Relaxed structures: BaZnGa2Al

One point defect at a time was put into BaZnGa2Al: Al-on-Ga antisite; Ba vacancy; Ar interstitial. The perfect cell has 25 atoms. Its lattice was held, and the atoms relaxed.

A neutral Al-on-Ga antisite in BaZnGa2Al (I-4m2), 25-atom cell, relaxed in r2SCAN:
25
Lattice="2.226 -6.6781 -5.5736 -2.226 6.6781 -5.5736 6.6781 2.226 -5.5736" pbc="T T T"
Al 6.667 0.005 -13.936
Zn 4.45 2.215 -13.935
Ba 4.461 4.44 -11.15
Ba 0.01 0.011 -11.146
Ba 4.452 0 -11.133
Ga 2.218 -2.227 -9.808
Ga 6.68 -2.228 -9.805
Ga 2.225 2.228 -9.805
Ga 2.226 6.678 -9.82
Al 4.449 -2.267 -8.369
Zn 2.214 -0.002 -8.356
Zn 6.69 0.002 -8.356
Al 0 2.226 -8.36
Al 4.455 2.267 -8.369
Zn 2.228 4.464 -8.362
Ga 4.454 -4.464 -6.907
Ga 0.005 0 -6.91
Al 4.452 0 -6.92
Ga -0.005 4.452 -6.91
Ga 4.45 4.464 -6.907
Ba 2.216 -2.237 -5.573
Ba 2.217 2.238 -5.577
Ga 0.008 0.001 -4.234
Al 2.237 -0.005 -2.789
Zn 0 2.226 -2.786

A neutral Al-on-Ga antisite in BaZnGa2Al (I-4m2), 25-atom cell, relaxed in PBEsol:
25
Lattice="2.205 -6.6149 -5.504 -2.205 6.6149 -5.504 6.6149 2.205 -5.504" pbc="T T T"
Al 6.607 0.006 -13.76
Zn 4.408 2.197 -13.759
Ba 0.007 0.008 -11.008
Ba 4.41 0 -10.996
Ba 4.416 4.4 -11.012
Ga 2.198 -2.206 -9.697
Ga 6.617 -2.206 -9.694
Ga 2.203 2.206 -9.694
Ga 2.205 6.615 -9.7
Al 4.407 -2.247 -8.267
Zn 2.19 -0.003 -8.256
Zn 6.629 0.003 -8.256
Al 0 2.205 -8.256
Al 4.413 2.247 -8.267
Zn 2.207 4.418 -8.255
Ga 4.411 -4.423 -6.808
Ga 0.004 0.001 -6.812
Al 4.41 0 -6.823
Ga -0.004 4.409 -6.812
Ga 4.409 4.423 -6.808
Ba 2.198 -2.213 -5.504
Ba 2.199 2.215 -5.508
Ga 0.007 0.001 -4.193
Al 2.213 -0.006 -2.752
Zn 0 2.205 -2.751

A neutral Ba vacancy in BaZnGa2Al (I-4m2), 25-atom cell, relaxed in r2SCAN:
{"group": "I-4", "cell": {"a": 9.955, "c": 11.147}, "sites": [["Al", "2a", 0, 0, 0], ["Al", "8g", 0.0966, 0.6933, 0.4971], ["Ba", "8g", 0.1019, 0.1979, 0.7494], ["Ga", "4f", 0, 0.5, 0.6333], ["Ga", "8g", 0.0996, 0.203, 0.1318], ["Ga", "8g", 0.1022, 0.2023, 0.3704], ["Zn", "2b", 0, 0, 0.5], ["Zn", "8g", 0.0968, 0.6959, 0.0009]]}

A neutral Ba vacancy in BaZnGa2Al (I-4m2), 25-atom cell, relaxed in PBEsol:
{"group": "I-4", "cell": {"a": 9.861, "c": 11.008}, "sites": [["Al", "2d", 0, 0.5, 0.75], ["Al", "8g", 0.0974, 0.1944, 0.2479], ["Ba", "8g", 0.1018, 0.6982, 0.4993], ["Ga", "4e", 0, 0, 0.3838], ["Ga", "8g", 0.0991, 0.703, 0.8828], ["Ga", "8g", 0.102, 0.7023, 0.1195], ["Zn", "2c", 0, 0.5, 0.25], ["Zn", "8g", 0.0976, 0.1973, 0.75]]}

A neutral Ar interstitial in BaZnGa2Al (I-4m2), 25-atom cell, relaxed in r2SCAN:
26
Lattice="2.226 -6.6781 -5.5736 -2.226 6.6781 -5.5736 6.6781 2.226 -5.5736" pbc="T T T"
Al 6.64 -0.183 -13.875
Zn 4.469 1.846 -13.822
Ga 6.685 2.09 -12.484
Ba 4.201 -0.115 -11.25
Ba 4.439 4.389 -11.264
Ba 0.065 0.009 -10.971
Ar 6.709 -0.299 -9.981
Ga 2.239 6.574 -9.863
Ga 6.625 -2.896 -9.771
Ga 2.162 -2.248 -9.799
Ga 2.252 2.209 -9.819
Al 4.424 -2.386 -8.424
Zn 2.25 0.015 -8.387
Al 0.022 2.073 -8.367
Al 4.479 2.165 -8.398
Zn 2.268 4.389 -8.398
Zn 6.688 0.587 -7.732
Ga 4.44 -4.574 -6.962
Ga 4.447 -0.103 -6.975
Ga 0.025 4.287 -6.955
Ga 4.481 4.252 -6.885
Ba 2.482 -2.276 -5.755
Ba 2.194 2.115 -5.647
Ga -0.022 0.321 -4.235
Al 2.183 -0.087 -2.837
Zn -0.032 2.334 -2.763

A neutral Ar interstitial in BaZnGa2Al (I-4m2), 25-atom cell, relaxed in PBEsol:
26
Lattice="2.205 -6.6149 -5.504 -2.205 6.6149 -5.504 6.6149 2.205 -5.504" pbc="T T T"
Al 6.577 -0.176 -13.708
Zn 4.426 1.824 -13.642
Ga 6.627 2.073 -12.323
Ba 4.163 -0.108 -11.111
Ba 4.394 4.343 -11.129
Ba 0.062 0.016 -10.839
Ar 6.642 -0.281 -9.867
Ga 2.225 6.507 -9.758
Ga 2.136 -2.236 -9.699
Ga 2.23 2.185 -9.711
Ga 6.56 -2.865 -9.649
Al 4.38 -2.341 -8.322
Zn 2.219 0.001 -8.288
Al 0.018 2.07 -8.268
Al 4.435 2.149 -8.293
Zn 2.254 4.344 -8.293
Zn 6.634 0.532 -7.605
Ga 4.396 -4.524 -6.87
Ga 4.385 -0.093 -6.876
Ga 0.052 4.245 -6.848
Ga 4.433 4.225 -6.775
Ba 2.453 -2.256 -5.685
Ba 2.179 2.093 -5.574
Ga -0.02 0.317 -4.198
Al 2.171 -0.095 -2.805
Zn -0.037 2.304 -2.715
